Trigonal Bi2CI from first principles

This crystal was modelled from Bi2NI (P3m1; itself made from BiSe by substitution) by replacing N by C.

We optimised the atoms and lattice with plane-wave PBE+D3(BJ) in VASP, keeping the symmetry.

Computing times, on virtual CPUs of a shared server
Method | k-points | One run
PBE+D3(BJ) (VASP) | 10×10×1 | 2.9 min on 2 CPUs
One run is the wall time to compute the 12-atom cell from scratch, at fixed geometry with those k-points, plus any analysis of its bands, orbitals and charges, which differs between methods.

A machine-learned potential finds that this structure, once disturbed, distorts and gains at least 78 meV per atom. The density of states is a broadened average over interpolated bands, and can be 20% or more from the value at the Fermi level itself. The formation energy's elemental references include diamond-cubic C and the I2 molecule.

The crystal is trigonal (P3m1). Its primitive cell in POSCAR format:
Bi2CI
1.0
3.7137 0 0
-1.8569 3.2162 0
0 0 25.2442
C I Bi
3 3 6
Direct
0 0 0.3703
0.3333 0.6667 0.7907
0.6667 0.3333 0.9186
0 0 0.6423
0.6667 0.3333 0.2157
0.3333 0.6667 0.0166
0.6667 0.3333 0.4382
0.3333 0.6667 0.5386
0.6667 0.3333 0.7517
0.3333 0.6667 0.3233
0 0 0.8824
0 0 0.1118

Method | Formation energy (eV/atom) | Volume per atom (Å³) | Density of states within 0.4 eV of E_F (states/eV per atom)
PBE+D3(BJ) | 0.690 | 25.13 | 0.43

It has no band gap in PBE+D3(BJ), and the states at the Fermi level are mainly Bi p, I p and C p.

In PBE+D3(BJ) it is unstable against its elements.